Relaxed structures: ScTe

A uniaxial stress strained ScTe along [0001]. Positive strain is tensile. The atoms and the rest of the lattice relaxed, so that the only stress is the imposed one.

ScTe (P63/mmc), relaxed in PBE (Quantum ESPRESSO):
{"group": "P6_3/mmc", "cell": {"a": 4.132, "c": 6.966}, "sites": [["Sc", "2a", 0, 0, 0], ["Te", "2c", "1/3", "2/3", 0.25]]}

ScTe (P63/mmc), -2.4% uniaxial strain along [0001], relaxed in PBEsol (our DFT code):
{"group": "P6_3/mmc", "cell": {"a": 4.09, "c": 6.773}, "sites": [["Sc", "2a", 0, 0, 0], ["Te", "2c", "1/3", "2/3", 0.25]]}

ScTe (P63/mmc), -2.4% uniaxial strain along [0001], relaxed in PBE (Quantum ESPRESSO):
{"group": "P6_3/mmc", "cell": {"a": 4.18, "c": 6.801}, "sites": [["Sc", "2a", 0, 0, 0], ["Te", "2c", "1/3", "2/3", 0.25]]}

ScTe (P63/mmc), -2.4% uniaxial strain along [0001], relaxed in r2SCAN (our DFT code):
{"group": "P6_3/mmc", "cell": {"a": 4.208, "c": 6.695}, "sites": [["Sc", "2a", 0, 0, 0], ["Te", "2c", "1/3", "2/3", 0.25]]}

ScTe (P63/mmc), -1.2% uniaxial strain along [0001], relaxed in PBEsol (our DFT code):
{"group": "P6_3/mmc", "cell": {"a": 4.065, "c": 6.856}, "sites": [["Sc", "2a", 0, 0, 0], ["Te", "2c", "1/3", "2/3", 0.25]]}

ScTe (P63/mmc), -1.2% uniaxial strain along [0001], relaxed in PBE (Quantum ESPRESSO):
{"group": "P6_3/mmc", "cell": {"a": 4.155, "c": 6.884}, "sites": [["Sc", "2a", 0, 0, 0], ["Te", "2c", "1/3", "2/3", 0.25]]}

ScTe (P63/mmc), -1.2% uniaxial strain along [0001], relaxed in r2SCAN (our DFT code):
{"group": "P6_3/mmc", "cell": {"a": 4.185, "c": 6.777}, "sites": [["Sc", "2a", 0, 0, 0], ["Te", "2c", "1/3", "2/3", 0.25]]}

ScTe (P63/mmc), +1.2% uniaxial strain along [0001], relaxed in PBEsol (our DFT code):
{"group": "P6_3/mmc", "cell": {"a": 4.021, "c": 7.023}, "sites": [["Sc", "2a", 0, 0, 0], ["Te", "2c", "1/3", "2/3", 0.25]]}

ScTe (P63/mmc), +1.2% uniaxial strain along [0001], relaxed in PBE (Quantum ESPRESSO):
{"group": "P6_3/mmc", "cell": {"a": 4.108, "c": 7.051}, "sites": [["Sc", "2a", 0, 0, 0], ["Te", "2c", "1/3", "2/3", 0.25]]}

ScTe (P63/mmc), +1.2% uniaxial strain along [0001], relaxed in r2SCAN (our DFT code):
{"group": "P6_3/mmc", "cell": {"a": 4.138, "c": 6.942}, "sites": [["Sc", "2a", 0, 0, 0], ["Te", "2c", "1/3", "2/3", 0.25]]}

ScTe (P63/mmc), +2.4% uniaxial strain along [0001], relaxed in PBEsol (our DFT code):
{"group": "P6_3/mmc", "cell": {"a": 3.999, "c": 7.106}, "sites": [["Sc", "2a", 0, 0, 0], ["Te", "2c", "1/3", "2/3", 0.25]]}

ScTe (P63/mmc), +2.4% uniaxial strain along [0001], relaxed in PBE (Quantum ESPRESSO):
{"group": "P6_3/mmc", "cell": {"a": 4.086, "c": 7.135}, "sites": [["Sc", "2a", 0, 0, 0], ["Te", "2c", "1/3", "2/3", 0.25]]}

ScTe (P63/mmc), +2.4% uniaxial strain along [0001], relaxed in r2SCAN (our DFT code):
{"group": "P6_3/mmc", "cell": {"a": 4.115, "c": 7.024}, "sites": [["Sc", "2a", 0, 0, 0], ["Te", "2c", "1/3", "2/3", 0.25]]}

ScTe (P63/mmc), +2.4% uniaxial strain along [0001], other dimensions held, relaxed in PBEsol (our DFT code):
{"group": "P6_3/mmc", "cell": {"a": 4.042, "c": 7.106}, "sites": [["Sc", "2a", 0, 0, 0], ["Te", "2c", "1/3", "2/3", 0.25]]}

ScTe (P63/mmc), +2.4% uniaxial strain along [0001], other dimensions held, relaxed in PBE (Quantum ESPRESSO):
{"group": "P6_3/mmc", "cell": {"a": 4.131, "c": 7.135}, "sites": [["Sc", "2a", 0, 0, 0], ["Te", "2c", "1/3", "2/3", 0.25]]}

ScTe (P63/mmc), +2.4% uniaxial strain along [0001], other dimensions held, relaxed in r2SCAN (our DFT code):
{"group": "P6_3/mmc", "cell": {"a": 4.161, "c": 7.024}, "sites": [["Sc", "2a", 0, 0, 0], ["Te", "2c", "1/3", "2/3", 0.25]]}
